Relaxed structures: Cr2Co

Biaxial strain was applied to Cr2Co in the (111) plane. Positive strain is tensile. The atoms and the rest of the lattice relaxed, so that the only stress is the imposed one.

Cr2Co (Fd-3m), relaxed in LDA (VASP):
{"group": "Fd-3m", "origin": 2, "cell": {"a": 6.372}, "sites": [["Co", "8b", 0.125, 0.125, 0.625], ["Cr", "16c", 0, 0, 0]]}

Cr2Co (Fd-3m), relaxed in r2SCAN+rVV10 (our DFT code):
{"group": "Fd-3m", "origin": 2, "cell": {"a": 6.44}, "sites": [["Co", "8a", 0.125, 0.125, 0.125], ["Cr", "16d", 0, 0, 0.5]]}

Cr2Co (Fd-3m), relaxed in mBEEF (VASP):
{"group": "Fd-3m", "origin": 2, "cell": {"a": 6.386}, "sites": [["Co", "8a", 0.125, 0.125, 0.125], ["Cr", "16d", 0, 0, 0.5]]}

Cr2Co (Fd-3m), -0.5% biaxial strain in the (111) plane, relaxed in r2SCAN (our DFT code):
{"group": "R-3m", "cell": {"a": 4.543, "c": 11.231}, "sites": [["Co", "6c", 0, 0, 0.1256], ["Cr", "3b", 0, 0, 0.5], ["Cr", "9e", 0, 0.5, 0]]}

Cr2Co (Fd-3m), -0.5% biaxial strain in the (111) plane, relaxed in PBEsol (our DFT code):
{"group": "R-3m", "cell": {"a": 4.526, "c": 11.194}, "sites": [["Co", "6c", 0, 0, 0.1258], ["Cr", "3b", 0, 0, 0.5], ["Cr", "9e", 0, 0.5, 0]]}

Cr2Co (Fd-3m), -0.5% biaxial strain in the (111) plane, relaxed in LDA (VASP):
{"group": "R-3m", "cell": {"a": 4.483, "c": 11.091}, "sites": [["Co", "6c", 0, 0, 0.3741], ["Cr", "3a", 0, 0, 0], ["Cr", "9d", 0, 0.5, 0.5]]}

Cr2Co (Fd-3m), -0.5% biaxial strain in the (111) plane, relaxed in r2SCAN+rVV10 (our DFT code):
{"group": "R-3m", "cell": {"a": 4.531, "c": 11.201}, "sites": [["Co", "6c", 0, 0, 0.3744], ["Cr", "3a", 0, 0, 0], ["Cr", "9d", 0, 0.5, 0.5]]}

Cr2Co (Fd-3m), -0.5% biaxial strain in the (111) plane, relaxed in mBEEF (VASP):
{"group": "R-3m", "cell": {"a": 4.493, "c": 11.11}, "sites": [["Co", "6c", 0, 0, 0.1257], ["Cr", "3b", 0, 0, 0.5], ["Cr", "9e", 0, 0.5, 0]]}

Cr2Co (Fd-3m), -0.5% biaxial strain in the (111) plane, relaxed in HSE06 (our DFT code):
{"group": "R-3m", "cell": {"a": 4.517, "c": 11.154}, "sites": [["Co", "6c", 0, 0, 0.1252], ["Cr", "3b", 0, 0, 0.5], ["Cr", "9e", 0, 0.5, 0]]}

Cr2Co (Fd-3m), -1% biaxial strain in the (111) plane, relaxed in r2SCAN (our DFT code):
{"group": "R-3m", "cell": {"a": 4.52, "c": 11.281}, "sites": [["Co", "6c", 0, 0, 0.3737], ["Cr", "3a", 0, 0, 0], ["Cr", "9d", 0, 0.5, 0.5]]}

Cr2Co (Fd-3m), -1% biaxial strain in the (111) plane, relaxed in PBEsol (our DFT code):
{"group": "R-3m", "cell": {"a": 4.504, "c": 11.249}, "sites": [["Co", "6c", 0, 0, 0.3733], ["Cr", "3a", 0, 0, 0], ["Cr", "9d", 0, 0.5, 0.5]]}

Cr2Co (Fd-3m), -1% biaxial strain in the (111) plane, relaxed in LDA (VASP):
{"group": "R-3m", "cell": {"a": 4.461, "c": 11.149}, "sites": [["Co", "6c", 0, 0, 0.1269], ["Cr", "3b", 0, 0, 0.5], ["Cr", "9e", 0, 0.5, 0]]}

Cr2Co (Fd-3m), -1% biaxial strain in the (111) plane, relaxed in r2SCAN+rVV10 (our DFT code):
{"group": "R-3m", "cell": {"a": 4.508, "c": 11.249}, "sites": [["Co", "6c", 0, 0, 0.3738], ["Cr", "3a", 0, 0, 0], ["Cr", "9d", 0, 0.5, 0.5]]}

Cr2Co (Fd-3m), -1% biaxial strain in the (111) plane, relaxed in mBEEF (VASP):
{"group": "R-3m", "cell": {"a": 4.471, "c": 11.162}, "sites": [["Co", "6c", 0, 0, 0.1265], ["Cr", "3b", 0, 0, 0.5], ["Cr", "9e", 0, 0.5, 0]]}

Cr2Co (Fd-3m), -1% biaxial strain in the (111) plane, relaxed in HSE06 (our DFT code):
{"group": "R-3m", "cell": {"a": 4.494, "c": 11.192}, "sites": [["Co", "6c", 0, 0, 0.1254], ["Cr", "3b", 0, 0, 0.5], ["Cr", "9e", 0, 0.5, 0]]}

Cr2Co (Fd-3m), -1.5% biaxial strain in the (111) plane, relaxed in r2SCAN (our DFT code):
{"group": "R-3m", "cell": {"a": 4.498, "c": 11.333}, "sites": [["Co", "6c", 0, 0, 0.3729], ["Cr", "3a", 0, 0, 0], ["Cr", "9d", 0, 0.5, 0.5]]}

Cr2Co (Fd-3m), -1.5% biaxial strain in the (111) plane, relaxed in PBEsol (our DFT code):
{"group": "R-3m", "cell": {"a": 4.481, "c": 11.306}, "sites": [["Co", "6c", 0, 0, 0.1277], ["Cr", "3b", 0, 0, 0.5], ["Cr", "9e", 0, 0.5, 0]]}

Cr2Co (Fd-3m), -1.5% biaxial strain in the (111) plane, relaxed in LDA (VASP):
{"group": "R-3m", "cell": {"a": 4.438, "c": 11.209}, "sites": [["Co", "6c", 0, 0, 0.128], ["Cr", "3b", 0, 0, 0.5], ["Cr", "9e", 0, 0.5, 0]]}

Cr2Co (Fd-3m), -1.5% biaxial strain in the (111) plane, relaxed in r2SCAN+rVV10 (our DFT code):
{"group": "R-3m", "cell": {"a": 4.486, "c": 11.301}, "sites": [["Co", "6c", 0, 0, 0.127], ["Cr", "3b", 0, 0, 0.5], ["Cr", "9e", 0, 0.5, 0]]}

Cr2Co (Fd-3m), -1.5% biaxial strain in the (111) plane, relaxed in mBEEF (VASP):
{"group": "R-3m", "cell": {"a": 4.448, "c": 11.214}, "sites": [["Co", "6c", 0, 0, 0.1272], ["Cr", "3b", 0, 0, 0.5], ["Cr", "9e", 0, 0.5, 0]]}

Cr2Co (Fd-3m), -1.5% biaxial strain in the (111) plane, relaxed in HSE06 (our DFT code):
{"group": "R-3m", "cell": {"a": 4.471, "c": 11.232}, "sites": [["Co", "6c", 0, 0, 0.3741], ["Cr", "3a", 0, 0, 0], ["Cr", "9d", 0, 0.5, 0.5]]}

Cr2Co (Fd-3m), -1.5% biaxial strain in the (111) plane, other dimensions held, relaxed in r2SCAN (our DFT code):
{"group": "R-3m", "cell": {"a": 4.498, "c": 11.185}, "sites": [["Co", "6c", 0, 0, 0.374], ["Cr", "3a", 0, 0, 0], ["Cr", "9d", 0, 0.5, 0.5]]}

Cr2Co (Fd-3m), -1.5% biaxial strain in the (111) plane, other dimensions held, relaxed in PBEsol (our DFT code):
{"group": "R-3m", "cell": {"a": 4.481, "c": 11.143}, "sites": [["Co", "6c", 0, 0, 0.1262], ["Cr", "3b", 0, 0, 0.5], ["Cr", "9e", 0, 0.5, 0]]}

Cr2Co (Fd-3m), -1.5% biaxial strain in the (111) plane, other dimensions held, relaxed in LDA (VASP):
{"group": "R-3m", "cell": {"a": 4.438, "c": 11.036}, "sites": [["Co", "6c", 0, 0, 0.1263], ["Cr", "3b", 0, 0, 0.5], ["Cr", "9e", 0, 0.5, 0]]}

Cr2Co (Fd-3m), -1.5% biaxial strain in the (111) plane, other dimensions held, relaxed in r2SCAN+rVV10 (our DFT code):
{"group": "R-3m", "cell": {"a": 4.486, "c": 11.155}, "sites": [["Co", "6c", 0, 0, 0.126], ["Cr", "3b", 0, 0, 0.5], ["Cr", "9e", 0, 0.5, 0]]}

Cr2Co (Fd-3m), -1.5% biaxial strain in the (111) plane, other dimensions held, relaxed in mBEEF (VASP):
{"group": "R-3m", "cell": {"a": 4.448, "c": 11.061}, "sites": [["Co", "6c", 0, 0, 0.126], ["Cr", "3b", 0, 0, 0.5], ["Cr", "9e", 0, 0.5, 0]]}

Cr2Co (Fd-3m), -1.5% biaxial strain in the (111) plane, other dimensions held, relaxed in HSE06 (our DFT code):
{"group": "R-3m", "cell": {"a": 4.471, "c": 11.119}, "sites": [["Co", "6c", 0, 0, 0.3746], ["Cr", "3a", 0, 0, 0], ["Cr", "9d", 0, 0.5, 0.5]]}
